Relaxed structures: MgCdZn2O4

One point defect at a time was put into MgCdZn2O4: O vacancy (next to 3 Mg and 1 Zn); O interstitial; Mg interstitial. The perfect cell has 32 atoms. Its lattice was held, and the atoms relaxed.

A neutral O interstitial in MgCdZn2O4 (P3m1), 32-atom cell, relaxed in PBEsol (VASP):
33
Lattice="6.6318 0 0 -3.3159 5.7433 0 0 0 10.8189" pbc="T T T"
Zn -1.713 4.713 0.212
Zn 3.388 1.732 0.269
Zn -0.086 1.871 0.258
Zn 1.676 4.831 0.271
O -0.042 1.893 2.212
O 3.271 1.862 2.209
O -1.709 4.73 2.175
O 1.622 4.718 2.199
Mg 4.921 2.84 2.745
Mg -0.062 5.675 2.716
Mg 3.29 5.704 2.712
Mg 1.618 2.816 2.796
O 4.887 2.861 4.699
O -0.1 5.705 4.664
O 3.283 5.723 4.665
O 1.576 2.862 4.767
Zn 1.597 4.842 5.242
Zn -0.125 1.863 5.292
Zn 3.271 1.852 5.284
Zn -1.729 4.758 5.355
O 3.214 1.847 7.215
O -0.23 1.872 7.238
O 1.595 5.039 7.163
O -1.741 4.764 7.303
Cd 1.486 2.987 7.659
Cd 6.58 0.019 8.313
Cd 4.777 2.848 8.271
Cd -0.097 5.74 8.299
O 2.051 3.483 9.771
O 1.658 2.119 10.237
O 4.938 2.794 10.482
O -0.018 5.592 10.492
O -3.309 5.741 10.512

A neutral Mg interstitial in MgCdZn2O4 (P3m1), 32-atom cell, relaxed in PBEsol (VASP):
33
Lattice="6.6318 0 0 -3.3159 5.7433 0 0 0 10.8189" pbc="T T T"
Zn -0.075 1.876 0.081
Zn -1.758 4.733 0.238
Zn 3.218 1.991 0.304
Zn 1.671 4.671 0.304
O -0.076 5.705 0.252
O -0.047 1.892 2.059
O 3.255 1.94 2.261
O -1.757 4.734 2.26
O 1.645 4.728 2.261
Mg 6.578 0.016 2.63
Mg 4.957 2.825 2.63
Mg -0.059 5.715 2.552
Mg 1.564 2.823 2.674
O 6.575 0.061 4.589
O 1.575 2.829 4.616
O 4.994 2.8 4.589
O -0.061 5.713 4.66
Zn -1.846 4.683 4.988
Zn 3.282 2.024 5.071
Zn 1.732 4.71 5.071
Zn -0.028 1.903 5.335
Mg -0.112 5.684 6.665
O -1.72 4.756 7.001
O 3.282 1.827 7.066
O 1.561 4.809 7.066
O 0.04 1.943 7.255
Cd -1.679 2.93 8.105
Cd -3.28 5.703 8.105
Cd 1.737 2.923 8.158
Cd 4.101 0.459 9.086
O 1.596 2.841 10.394
O 4.889 2.868 10.421
O 3.266 5.679 10.421
